Relaxed structures: W2Mo5

Films of W2Mo5 were cut with (001) or (101) faces. Each has the bulk's composition, and bare surfaces. Indices refer to the conventional cell of the ordered crystal (I4/mmm). On the cubic axes of the simpler crystal in which Mo and W aren't told apart, (001) is of the type {100} and (101) is of the type {710}. The in-plane lattice was held at the bulk's, and all atoms relaxed.

W2Mo5 (I4/mmm), relaxed in r2SCAN+SOC:
{"group": "I4/mmm", "cell": {"a": 3.157, "c": 22.089}, "sites": [["Mo", "2b", 0, 0, 0.5], ["Mo", "4e", 0, 0, 0.2143], ["Mo", "4e", 0, 0, 0.3568], ["W", "4e", 0, 0, 0.0715]]}

The (001) surface of W2Mo5 (I4/mmm), 11.0 Å film, relaxed in r2SCAN:
7
Lattice="3.1564 0 0 0 3.1564 0 0 0 22.4152" pbc="T T F"
Mo 1.578 1.578 6.641
Mo 0 0 8.029
W 1.578 1.578 9.637
Mo 0 0 11.208
W 1.578 1.578 12.778
Mo 0 0 14.386
Mo 1.578 1.578 15.774

The (001) surface of W2Mo5 (I4/mmm), 11.0 Å film, relaxed in PBEsol:
7
Lattice="3.1371 0 0 0 3.1371 0 0 0 22.4152" pbc="T T F"
Mo 1.569 1.569 6.66
Mo 0 0 8.046
W 1.569 1.569 9.641
Mo 0 0 11.208
W 1.569 1.569 12.774
Mo 0 0 14.369
Mo 1.569 1.569 15.755

The (001) surface of W2Mo5 (I4/mmm), 11.0 Å film, relaxed in r2SCAN+SOC:
7
Lattice="3.1569 0 0 0 3.1569 0 0 0 22.4152" pbc="T T F"
Mo 1.578 1.578 6.641
Mo 0 0 8.027
W 1.578 1.578 9.637
Mo 0 0 11.208
W 1.578 1.578 12.778
Mo 0 0 14.388
Mo 1.578 1.578 15.775

The (101) surface of W2Mo5 (I4/mmm), 9.3 Å film, relaxed in r2SCAN:
21
Lattice="3.1564 0 0 -1.5782 11.1557 0 0 0 21.8716" pbc="T T F"
W 1.578 9.613 6.704
Mo 1.578 6.512 7.095
Mo 1.578 3.319 7.533
Mo 1.578 0.139 7.809
Mo 0 8.216 8.249
Mo 0 5.114 8.638
W 0 2.025 9.098
W 1.578 10.052 9.628
Mo 1.578 6.919 10.105
Mo 1.578 3.799 10.515
Mo 1.578 0.669 10.936
Mo 0 8.696 11.356
Mo 0 5.575 11.767
W 0 2.442 12.243
W 1.578 10.469 12.774
Mo 1.578 7.381 13.234
Mo 1.578 4.278 13.623
Mo 1.578 1.2 14.063
Mo 0 9.175 14.338
Mo 0 5.982 14.776
W 0 2.882 15.168

The (101) surface of W2Mo5 (I4/mmm), 9.3 Å film, relaxed in PBEsol:
21
Lattice="3.1371 0 0 -1.5685 11.0918 0 0 0 21.8716" pbc="T T F"
W 1.569 9.546 6.728
Mo 1.569 6.48 7.114
Mo 1.569 3.315 7.545
Mo 1.569 0.152 7.825
Mo 0 8.171 8.277
Mo 0 5.086 8.658
W 0 2.008 9.113
W 1.569 9.993 9.633
Mo 1.569 6.879 10.104
Mo 1.569 3.778 10.508
Mo 1.569 0.665 10.936
Mo 0 8.644 11.363
Mo 0 5.544 11.767
W 0 2.429 12.239
W 1.569 10.415 12.759
Mo 1.569 7.337 13.213
Mo 1.569 4.251 13.595
Mo 1.569 1.179 14.047
Mo 0 9.108 14.326
Mo 0 5.943 14.758
W 0 2.877 15.143

The (101) surface of W2Mo5 (I4/mmm), 9.3 Å film, relaxed in r2SCAN+SOC:
21
Lattice="3.1569 0 0 -1.5785 11.1577 0 0 0 21.8716" pbc="T T F"
W 1.578 9.609 6.703
Mo 1.578 6.516 7.094
Mo 1.578 3.322 7.53
Mo 1.578 0.145 7.809
Mo 0 8.219 8.252
Mo 0 5.114 8.636
W 0 2.023 9.1
W 1.578 10.055 9.626
Mo 1.578 6.921 10.104
Mo 1.578 3.798 10.513
Mo 1.578 0.669 10.936
Mo 0 8.698 11.359
Mo 0 5.576 11.767
W 0 2.442 12.246
W 1.578 10.473 12.771
Mo 1.578 7.383 13.235
Mo 1.578 4.278 13.619
Mo 1.578 1.193 14.063
Mo 0 9.174 14.342
Mo 0 5.981 14.778
W 0 2.887 15.169
